Computed properties of Sc6RuIr4 (Immm)

Sc6RuIr4 was derived from Sc6Ir5 (Immm) by replacing 20% of the Ir by Ru in an ordered pattern.

r2SCAN: meta-GGA DFT, gave the structure
HSE06: hybrid DFT, relaxed for itself
PBEsol: plane-wave DFT, relaxed for itself

Computing times, on virtual CPUs of a shared AMD EPYC server
Method | k-points | One run
r2SCAN | 7×7×7 | 98 s on 1 CPU
PBEsol | 7×7×7 | 72 s on 1 CPU
r2SCAN+SOC | 7×7×7 | 60 s on 4 CPUs
HSE06 | 7×7×7 | 44 s on 12 CPUs
PBEsol+DMFT (w2dynamics) | 8×8×8 | not given
One run is the wall time to compute the 11-atom cell from scratch, at fixed geometry with those k-points, plus any analysis of its bands, orbitals and charges, which differs between methods. DMFT's k-points and times are for primitive cells, which can have fewer atoms, and one run covers its bands and all the iterations of its loop.

HSE06 tends to make a metal's bands too wide and its moments too large, so a GGA is often nearer to measurement. The density of states is a broadened average over interpolated bands, and can be 20% or more from the value at the Fermi level itself.

The crystal is orthorhombic (Immm). Its primitive cell in POSCAR format:
Sc6RuIr4
1.0
-4.5682 0 0
0 6.2755 0
2.2841 -3.1378 -6.826
Sc Ru Ir
6 1 4
Direct
0 0.2546 0
0 0.7454 0
0.6645 0.9114 0.329
0.3355 0.0886 0.671
0.6645 0.4176 0.329
0.3355 0.5824 0.671
0.5 0 0
0.8355 0.8355 0.671
0.1645 0.1645 0.329
0.1697 0.6697 0.3394
0.8303 0.3303 0.6606

At 0 K, PBEsol finds no imaginary vibration at the zone centre. Its r2SCAN energy of mixing from Sc6Ir5 and Sc6Ru5 in the Immm structure is −10 meV/atom.

Property | Method and value
Formation energy (eV/atom) | r2SCAN gives −0.961, HSE06 gives −1.043, PBEsol gives −0.839
Volume per atom (Å³) | r2SCAN gives 17.79, HSE06 gives 17.71, PBEsol gives 17.38
Bulk modulus (GPa) | r2SCAN gives 144, PBEsol gives 147
Density of states within 0.4 eV of E_F (states/eV per atom) | r2SCAN gives 0.43, HSE06 gives 0.36, PBEsol gives 0.45
Shear modulus (GPa) | r2SCAN gives 63, PBEsol gives 63
Debye temperature from elasticity (K) | r2SCAN gives 325, PBEsol gives 324

It has no band gap in r2SCAN. It has none in HSE06 either. Dynamical mean-field theory (PBEsol+DMFT in w2dynamics; U = 4.7 eV and J = 0.62 eV on Ru d) describes the paramagnet at 600 K. Such results depend on U and J. The paramagnet is a Fermi liquid. It has a mass enhancement of 1.0 and no large unscreened d moment.